Relaxed structures: Cu2HgSnTe4

In Cu2HgSnTe4, one Sn atom in 4 was replaced by Ru, Pd or W. All runs used one cell of 32 atoms, in which the atoms and the lattice relaxed.

Ru substituting for Sn in Cu2HgSnTe4 (I-42m), 1 in 4, spin-polarized, relaxed in r2SCAN:
{"group": "I-4m2", "cell": {"a": 8.808, "c": 24.343}, "sites": [["Cu", "16j", 0.2462, 0.2468, 0.1226], ["Hg", "4e", 0, 0, 0.2544], ["Hg", "4f", 0, 0.5, 0.0068], ["Ru", "2a", 0, 0, 0], ["Sn", "2b", 0, 0, 0.5], ["Sn", "2c", 0, 0.5, 0.25], ["Sn", "2d", 0, 0.5, 0.75], ["Te", "8i", 0, 0.2243, 0.0658], ["Te", "8i", 0, 0.2489, 0.8202], ["Te", "8i", 0, 0.2514, 0.5701], ["Te", "8i", 0, 0.2574, 0.325]]}

Ru substituting for Sn in Cu2HgSnTe4 (I-42m), 1 in 4, spin-polarized, relaxed in PBEsol:
{"group": "I-4m2", "cell": {"a": 8.727, "c": 24.134}, "sites": [["Cu", "16j", 0.2463, 0.2467, 0.1227], ["Hg", "4e", 0, 0, 0.2545], ["Hg", "4f", 0, 0.5, 0.0068], ["Ru", "2a", 0, 0, 0], ["Sn", "2b", 0, 0, 0.5], ["Sn", "2c", 0, 0.5, 0.25], ["Sn", "2d", 0, 0.5, 0.75], ["Te", "8i", 0, 0.224, 0.0659], ["Te", "8i", 0, 0.2465, 0.8208], ["Te", "8i", 0, 0.2538, 0.5706], ["Te", "8i", 0, 0.2557, 0.3259]]}

Ru substituting for Sn in Cu2HgSnTe4 (I-42m), 1 in 4, spin-polarized, relaxed in r2SCAN+rVV10:
{"group": "I-4m2", "cell": {"a": 8.76, "c": 24.17}, "sites": [["Cu", "16j", 0.2462, 0.2468, 0.1226], ["Hg", "4e", 0, 0, 0.2546], ["Hg", "4f", 0, 0.5, 0.0071], ["Ru", "2a", 0, 0, 0], ["Sn", "2b", 0, 0, 0.5], ["Sn", "2c", 0, 0.5, 0.25], ["Sn", "2d", 0, 0.5, 0.75], ["Te", "8i", 0, 0.2247, 0.0659], ["Te", "8i", 0, 0.2482, 0.8203], ["Te", "8i", 0, 0.2523, 0.5701], ["Te", "8i", 0, 0.2571, 0.3252]]}

Pd substituting for Sn in Cu2HgSnTe4 (I-42m), 1 in 4, relaxed in r2SCAN:
{"group": "I-4m2", "cell": {"a": 8.82, "c": 24.337}, "sites": [["Cu", "16j", 0.245, 0.2492, 0.1225], ["Hg", "4e", 0, 0, 0.252], ["Hg", "4f", 0, 0.5, 0.0087], ["Pd", "2a", 0, 0, 0], ["Sn", "2b", 0, 0, 0.5], ["Sn", "2c", 0, 0.5, 0.25], ["Sn", "2d", 0, 0.5, 0.75], ["Te", "8i", 0, 0.2305, 0.0667], ["Te", "8i", 0, 0.2501, 0.8217], ["Te", "8i", 0, 0.2523, 0.5697], ["Te", "8i", 0, 0.2543, 0.3235]]}

Pd substituting for Sn in Cu2HgSnTe4 (I-42m), 1 in 4, relaxed in PBEsol:
{"group": "I-4m2", "cell": {"a": 8.739, "c": 24.11}, "sites": [["Cu", "16j", 0.2451, 0.2492, 0.1225], ["Hg", "4e", 0, 0, 0.252], ["Hg", "4f", 0, 0.5, 0.0079], ["Pd", "2a", 0, 0, 0], ["Sn", "2b", 0, 0, 0.5], ["Sn", "2c", 0, 0.5, 0.25], ["Sn", "2d", 0, 0.5, 0.75], ["Te", "8i", 0, 0.2305, 0.0666], ["Te", "8i", 0, 0.2481, 0.8225], ["Te", "8i", 0, 0.2526, 0.3243], ["Te", "8i", 0, 0.2543, 0.5705]]}

Pd substituting for Sn in Cu2HgSnTe4 (I-42m), 1 in 4, relaxed in r2SCAN+rVV10:
{"group": "I-4m2", "cell": {"a": 8.768, "c": 24.185}, "sites": [["Cu", "16j", 0.2452, 0.2492, 0.1225], ["Hg", "4e", 0, 0, 0.2521], ["Hg", "4f", 0, 0.5, 0.0087], ["Pd", "2a", 0, 0, 0], ["Sn", "2b", 0, 0, 0.5], ["Sn", "2c", 0, 0.5, 0.25], ["Sn", "2d", 0, 0.5, 0.75], ["Te", "8i", 0, 0.2305, 0.0668], ["Te", "8i", 0, 0.2496, 0.8218], ["Te", "8i", 0, 0.2532, 0.5698], ["Te", "8i", 0, 0.2539, 0.3237]]}

Pd substituting for Sn in Cu2HgSnTe4 (I-42m), 1 in 4, relaxed in HSE06 (doubtful: a missing or small moment may come from starting with too little spin, or none):
{"group": "I-4m2", "cell": {"a": 8.847, "c": 24.338}, "sites": [["Cu", "16j", 0.2454, 0.2486, 0.1227], ["Hg", "4e", 0, 0, 0.2523], ["Hg", "4f", 0, 0.5, 0.0068], ["Pd", "2a", 0, 0, 0], ["Sn", "2b", 0, 0, 0.5], ["Sn", "2c", 0, 0.5, 0.25], ["Sn", "2d", 0, 0.5, 0.75], ["Te", "8i", 0, 0.2304, 0.0663], ["Te", "8i", 0, 0.2502, 0.569], ["Te", "8i", 0, 0.2509, 0.8202], ["Te", "8i", 0, 0.2558, 0.3226]]}

W substituting for Sn in Cu2HgSnTe4 (I-42m), 1 in 4, spin-polarized, relaxed in r2SCAN (doubtful: two programs disagree under PBEsol):
{"group": "I-4m2", "cell": {"a": 8.831, "c": 24.522}, "sites": [["Cu", "16j", 0.2483, 0.249, 0.8759], ["Hg", "4e", 0, 0, 0.2527], ["Hg", "4f", 0, 0.5, 0.0025], ["Sn", "2b", 0, 0, 0.5], ["Sn", "2c", 0, 0.5, 0.25], ["Sn", "2d", 0, 0.5, 0.75], ["Te", "8i", 0, 0.2318, 0.0672], ["Te", "8i", 0, 0.2486, 0.5707], ["Te", "8i", 0, 0.2505, 0.8205], ["Te", "8i", 0, 0.2554, 0.3232], ["W", "2a", 0, 0, 0]]}

W substituting for Sn in Cu2HgSnTe4 (I-42m), 1 in 4, spin-polarized, relaxed in PBEsol (doubtful):
{"group": "I-4m2", "cell": {"a": 8.751, "c": 24.332}, "sites": [["Cu", "16j", 0.2469, 0.2494, 0.8758], ["Hg", "4e", 0, 0, 0.2543], ["Hg", "4f", 0, 0.5, 0.0032], ["Sn", "2b", 0, 0, 0.5], ["Sn", "2c", 0, 0.5, 0.25], ["Sn", "2d", 0, 0.5, 0.75], ["Te", "8i", 0, 0.2286, 0.067], ["Te", "8i", 0, 0.2459, 0.8205], ["Te", "8i", 0, 0.2516, 0.5714], ["Te", "8i", 0, 0.2554, 0.3251], ["W", "2a", 0, 0, 0]]}

W substituting for Sn in Cu2HgSnTe4 (I-42m), 1 in 4, spin-polarized, relaxed in r2SCAN+rVV10:
{"group": "I-4m2", "cell": {"a": 8.777, "c": 24.383}, "sites": [["Cu", "16j", 0.2483, 0.249, 0.8759], ["Hg", "4e", 0, 0, 0.2527], ["Hg", "4f", 0, 0.5, 0.0028], ["Sn", "2b", 0, 0, 0.5], ["Sn", "2c", 0, 0.5, 0.25], ["Sn", "2d", 0, 0.5, 0.75], ["Te", "8i", 0, 0.2322, 0.0675], ["Te", "8i", 0, 0.2493, 0.5707], ["Te", "8i", 0, 0.25, 0.8206], ["Te", "8i", 0, 0.255, 0.3234], ["W", "2a", 0, 0, 0]]}
